Relaxed structures: Nb5B2As

One point defect at a time was put into Nb5B2As: B-on-As antisite; Nb vacancy (3-fold site). The perfect cell has 32 atoms. Its lattice was held, and the atoms relaxed.

Nb5B2As (Fmmm), relaxed in r2SCAN+D3(BJ):
{"group": "Fmmm", "cell": {"a": 8.82, "b": 8.82, "c": 11.593}, "sites": [["As", "8f", 0.25, 0.25, 0.25], ["B", "8g", 0.1153, 0, 0.5], ["B", "8h", 0, 0.1149, 0], ["Nb", "8e", 0.25, 0.25, 0], ["Nb", "16m", 0, 0.1668, 0.3623], ["Nb", "16n", 0.1668, 0, 0.1377]]}

A neutral B-on-As antisite in Nb5B2As (Fmmm), 32-atom cell, relaxed in r2SCAN:
{"group": "C222", "cell": {"a": 8.861, "b": 11.653, "c": 8.861}, "sites": [["As", "2b", 0, 0.5, 0], ["As", "2c", 0, 0.5, 0.5], ["As", "2d", 0, 0, 0.5], ["B", "2a", 0, 0, 0], ["B", "4k", 0.25, 0.25, 0.1348], ["B", "4k", 0.25, 0.25, 0.3619], ["B", "8l", 0.1365, 0.2502, 0.7515], ["Nb", "4g", 0, 0.2504, 0], ["Nb", "4h", 0, 0.249, 0.5], ["Nb", "8l", 0.0807, 0.1101, 0.2419], ["Nb", "8l", 0.0826, 0.3867, 0.2494], ["Nb", "8l", 0.2425, 0.1101, 0.9193], ["Nb", "8l", 0.2497, 0.1133, 0.5828]]}

A neutral B-on-As antisite in Nb5B2As (Fmmm), 32-atom cell, relaxed in PBEsol:
{"group": "C222", "cell": {"a": 8.799, "b": 11.581, "c": 8.799}, "sites": [["As", "2b", 0, 0.5, 0], ["As", "2c", 0, 0.5, 0.5], ["As", "2d", 0, 0, 0.5], ["B", "2a", 0, 0, 0], ["B", "4k", 0.25, 0.25, 0.1347], ["B", "4k", 0.25, 0.25, 0.3621], ["B", "8l", 0.1364, 0.2503, 0.7514], ["Nb", "4g", 0, 0.2503, 0], ["Nb", "4h", 0, 0.2491, 0.5], ["Nb", "8l", 0.0804, 0.1101, 0.242], ["Nb", "8l", 0.0824, 0.3868, 0.2494], ["Nb", "8l", 0.2426, 0.1101, 0.9197], ["Nb", "8l", 0.2497, 0.1132, 0.5826]]}

A neutral B-on-As antisite in Nb5B2As (Fmmm), 32-atom cell, relaxed in r2SCAN+D3(BJ):
{"group": "C222", "cell": {"a": 8.82, "b": 11.593, "c": 8.82}, "sites": [["As", "2b", 0, 0.5, 0], ["As", "2c", 0, 0.5, 0.5], ["As", "2d", 0, 0, 0.5], ["B", "2a", 0, 0, 0], ["B", "4k", 0.25, 0.25, 0.1347], ["B", "4k", 0.25, 0.25, 0.362], ["B", "8l", 0.1364, 0.2503, 0.7515], ["Nb", "4g", 0, 0.2504, 0], ["Nb", "4h", 0, 0.249, 0.5], ["Nb", "8l", 0.0807, 0.1099, 0.242], ["Nb", "8l", 0.0827, 0.3869, 0.2494], ["Nb", "8l", 0.2425, 0.1099, 0.9193], ["Nb", "8l", 0.2497, 0.1131, 0.5828]]}

A neutral Nb vacancy (3-fold site) in Nb5B2As (Fmmm), 32-atom cell, relaxed in r2SCAN:
31
Lattice="-3.1329 3.1329 -5.8266 3.1329 -3.1329 -5.8266 -6.2658 -6.2658 0" pbc="T T T"
Nb -0.002 -0.003 -11.65
Nb -2.061 -1.037 -10.066
Nb -4.17 -5.246 -10.05
As -3.202 -3.108 -8.778
As -6.265 -6.256 -8.736
Nb -4.187 -7.32 -7.439
Nb -2.073 -5.205 -7.449
Nb -5.2 -4.202 -7.375
Nb -1.06 -2.087 -7.426
Nb -4.207 -1.075 -7.405
Nb -2.089 1.044 -7.421
B -2.436 -6.976 -5.864
B -3.844 -5.569 -5.864
B -0.639 -3.772 -5.865
Nb -0.05 -6.231 -5.769
B -7.005 -3.872 -5.816
Nb -3.098 -3.183 -5.769
B -5.527 -2.395 -5.824
B 0.73 -2.403 -5.832
B -2.441 -0.727 -5.832
Nb -0.003 -0.002 -5.824
B -3.86 0.692 -5.832
Nb -4.118 -7.251 -4.247
Nb -5.246 -4.17 -4.223
Nb -1.037 -2.061 -4.239
Nb -4.198 -1.065 -4.228
Nb -2.093 1.04 -4.219
As -3.108 -3.202 -2.952
As -6.256 -6.265 -2.91
Nb -2.087 -1.06 -1.6
Nb -4.202 -5.2 -1.548

A neutral Nb vacancy (3-fold site) in Nb5B2As (Fmmm), 32-atom cell, relaxed in PBEsol:
31
Lattice="-3.1108 3.1108 -5.7905 3.1108 -3.1108 -5.7905 -6.2217 -6.2217 0" pbc="T T T"
Nb -0.002 -0.003 -11.578
Nb -4.143 -5.208 -9.986
Nb -2.046 -1.029 -10.002
As -6.221 -6.212 -8.681
As -3.183 -3.083 -8.73
Nb -4.157 -7.267 -7.391
Nb -2.055 -5.165 -7.402
Nb -1.057 -2.07 -7.382
Nb -4.176 -1.065 -7.362
Nb -2.072 1.038 -7.376
Nb -5.158 -4.174 -7.329
B -2.417 -6.926 -5.823
B -3.815 -5.528 -5.823
B -6.955 -3.845 -5.781
B -0.64 -3.751 -5.829
B -5.487 -2.377 -5.789
B 0.725 -2.385 -5.797
B -2.42 -0.724 -5.796
Nb -0.003 -0.002 -5.787
B -3.834 0.69 -5.796
Nb -0.051 -6.186 -5.735
Nb -3.076 -3.162 -5.735
Nb -4.096 -7.207 -4.218
Nb -5.208 -4.143 -4.195
Nb -1.029 -2.046 -4.212
Nb -4.169 -1.058 -4.202
Nb -2.078 1.033 -4.192
As -6.212 -6.221 -2.891
As -3.083 -3.183 -2.94
Nb -2.07 -1.057 -1.591
Nb -4.174 -5.158 -1.538

A neutral Nb vacancy (3-fold site) in Nb5B2As (Fmmm), 32-atom cell, relaxed in r2SCAN+D3(BJ):
31
Lattice="-3.1185 3.1185 -5.7965 3.1185 -3.1185 -5.7965 -6.2369 -6.2369 0" pbc="T T T"
Nb -0.002 -0.002 -11.589
Nb -4.152 -5.221 -9.995
Nb -2.053 -1.032 -10.01
As -6.237 -6.228 -8.691
As -3.191 -3.092 -8.735
Nb -4.166 -7.285 -7.402
Nb -2.063 -5.181 -7.413
Nb -1.055 -2.078 -7.391
Nb -4.188 -1.07 -7.374
Nb -2.08 1.038 -7.387
Nb -5.178 -4.181 -7.342
B -2.422 -6.944 -5.832
B -3.825 -5.54 -5.832
B -6.973 -3.855 -5.786
B -0.639 -3.758 -5.833
B -5.501 -2.383 -5.794
B 0.728 -2.391 -5.801
B -2.429 -0.725 -5.803
Nb -0.002 -0.002 -5.792
B -3.843 0.689 -5.803
Nb -0.052 -6.202 -5.739
Nb -3.083 -3.171 -5.739
Nb -4.092 -7.21 -4.216
Nb -5.221 -4.152 -4.198
Nb -1.032 -2.053 -4.213
Nb -4.178 -1.06 -4.202
Nb -2.084 1.034 -4.195
As -6.228 -6.237 -2.894
As -3.092 -3.191 -2.939
Nb -2.078 -1.055 -1.595
Nb -4.181 -5.178 -1.545
